Relaxed structures: Pb2SnSe3

In Pb2SnSe3, one Sn atom in 4 was replaced by In, Tl or Bi. All runs used one cell of 24 atoms, in which the atoms and the lattice relaxed.

Pb2SnSe3 (P-1), relaxed in LDA:
{"group": "P-1", "cell": {"a": 4.227, "b": 7.329, "c": 11.183, "alpha": 70.98, "beta": 79.19, "gamma": 90.0}, "sites": [["Pb", "2i", 0.2483, 0.246, 0.5051], ["Pb", "2i", 0.4166, 0.7489, 0.1676], ["Se", "1a", 0, 0, 0], ["Se", "1e", 0.5, 0.5, 0], ["Se", "2i", 0.1662, 0.5094, 0.6672], ["Se", "2i", 0.3365, 0.0132, 0.3265], ["Sn", "2i", 0.0819, 0.7471, 0.8372]]}

In substituting for Sn in Pb2SnSe3 (P-1), 1 in 4, relaxed in LDA:
24
Lattice="0.007 -8.4442 -0.0053 2.4325 4.2158 -6.8657 8.5844 -2.1138 6.887" pbc="T T T"
Se 2.437 -0.009 -6.866
Se 5.192 -2.119 -4.517
Se 5.192 2.091 -4.528
In 3.215 -4.233 -4.025
Sn 3.219 -0.003 -4.015
Se 1.222 -2.108 -3.431
Se 1.226 2.105 -3.444
Pb 6.179 -2.111 -1.694
Pb 6.187 2.107 -1.716
Se 4.113 -4.228 -1.23
Se 4.103 0.007 -1.192
Pb 2.056 -6.334 -0.576
Pb 2.058 -2.112 -0.575
Se 11.013 -6.344 0.035
Pb 8.958 -4.221 0.598
Pb 8.955 -0.017 0.583
Se 6.92 -6.354 1.217
Se 6.906 -2.116 1.252
Pb 4.836 -8.449 1.724
Pb 4.821 -4.238 1.686
Sn 7.816 -6.327 4.013
Sn 7.842 -2.108 4.059
Se 5.838 -4.23 4.527
Se 5.83 -8.427 4.555

Tl substituting for Sn in Pb2SnSe3 (P-1), 1 in 4, relaxed in LDA:
24
Lattice="0.0084 -8.4896 0.0031 2.4217 4.245 -6.8713 8.615 -2.1334 6.9137" pbc="T T T"
Se 5.253 -2.058 -4.535
Se 5.264 2.05 -4.535
Tl 3.193 -4.251 -4.029
Sn 3.23 -0.01 -4.009
Pb 6.188 -2.123 -1.681
Pb 6.189 2.116 -1.691
Se 4.095 0.008 -1.198
Se 4.137 -4.254 -1.129
Pb 2.071 -6.361 -0.56
Pb 2.07 -2.134 -0.564
Se 0.018 -4.25 0.008
Pb 8.982 -4.253 0.614
Pb 8.99 -0.01 0.614
Se 6.974 -6.402 1.248
Se 6.938 -2.1 1.22
Pb 4.853 -8.5 1.74
Pb 4.872 -4.252 1.73
Se 9.754 -4.174 3.498
Se 9.753 -0.09 3.509
Sn 7.831 -6.376 4.054
Sn 7.841 -2.131 4.055
Se 5.81 -8.467 4.569
Se 5.834 -4.279 4.597
Se 8.587 -2.125 6.801

Bi substituting for Sn in Pb2SnSe3 (P-1), 1 in 4, relaxed in LDA:
24
Lattice="0.0054 -8.4505 0.0229 2.508 4.2424 -7.0081 8.5098 -2.1369 6.9036" pbc="T T T"
Se 2.526 -4.212 -6.961
Se 2.509 0.018 -6.995
Se 5.266 -2.118 -4.65
Se 5.252 2.131 -4.667
Bi 3.245 -4.217 -4.102
Sn 3.267 0.01 -4.109
Se 1.282 -6.312 -3.484
Se 1.281 -2.123 -3.497
Pb 6.174 -6.338 -1.765
Pb 6.166 -2.106 -1.783
Se 4.115 -4.217 -1.252
Se 4.118 -0.002 -1.254
Pb 2.053 -6.336 -0.585
Pb 2.051 -2.113 -0.596
Pb 8.968 -4.23 0.504
Pb 8.964 -0.014 0.495
Se 6.909 -6.341 1.177
Se 6.921 -2.132 1.188
Pb 4.878 -4.239 1.708
Pb 4.843 -0.007 1.681
Sn 7.746 -6.352 4.029
Sn 7.678 -2.124 3.996
Se 5.785 -8.48 4.583
Se 5.774 -4.222 4.567
